Computed properties of VRuFe4 (F-43m)

VRuFe4 was built from TaRuNi4 (F-43m) by replacing Ni by Fe, then replacing Ta by V.

The geometry is from r2SCAN (our DFT code, 500 eV cutoff) under symmetry constraints. Values from the machine-learned potential MACE-MPA-0 follow a separate relaxation.

Computing times, on virtual CPUs of a shared AMD EPYC server
Method | k-points | One run
r2SCAN (our DFT code) | 10×10×10 | 93 s on 1 CPU
TPSS (VASP) | 10×10×10 | not given
TM (VASP) | 10×10×10 | not given
MACE-MPA-0 | n/a | under 1 s on 1 CPU
PBEsol+DMFT (w2dynamics) | 16×16×16 | not given
One run is the wall time to compute the 6-atom cell from scratch, at fixed geometry with those k-points, plus any analysis of its bands, orbitals and charges, which differs between methods. DMFT's k-points and times are for primitive cells, which can have fewer atoms, and one run covers its bands and all the iterations of its loop.

r2SCAN tends to overstate a metal's moments. The spins were started parallel, and another order may lie lower.

data_VRuFe4
_symmetry_space_group_name_H-M 'F-43m'
_symmetry_Int_Tables_number 216
_cell_length_a 6.732
_cell_length_b 6.732
_cell_length_c 6.732
_cell_angle_alpha 90
_cell_angle_beta 90
_cell_angle_gamma 90
loop_
_atom_site_label
_atom_site_fract_x
_atom_site_fract_y
_atom_site_fract_z
Fe1 0.1249 0.1249 0.6249
Ru1 0.25 0.25 0.25
V1 0 0 0

Formation energy (eV/atom): MACE-MPA-0 gives −0.027
Volume per atom (Å³): MACE-MPA-0 gives 12.08
Bulk modulus (GPa): MACE-MPA-0 gives 171

Dynamical mean-field theory (PBEsol+DMFT in w2dynamics; U = 6.6 eV and J = 0.82 eV on Fe d; U = 4.7 eV and J = 0.62 eV on Ru d; U = 4.9 eV and J = 0.64 eV on V d) describes the paramagnet at 600 K. Such results depend on U and J. The paramagnet is a metal whose quasiparticles are damped, so its mass enhancement is rough. It has a mass enhancement of 2.8 and unscreened d moments of up to 1.3 μB.

At 0 K, r2SCAN finds no imaginary vibration at the zone centre. In r2SCAN it is unstable against its elements.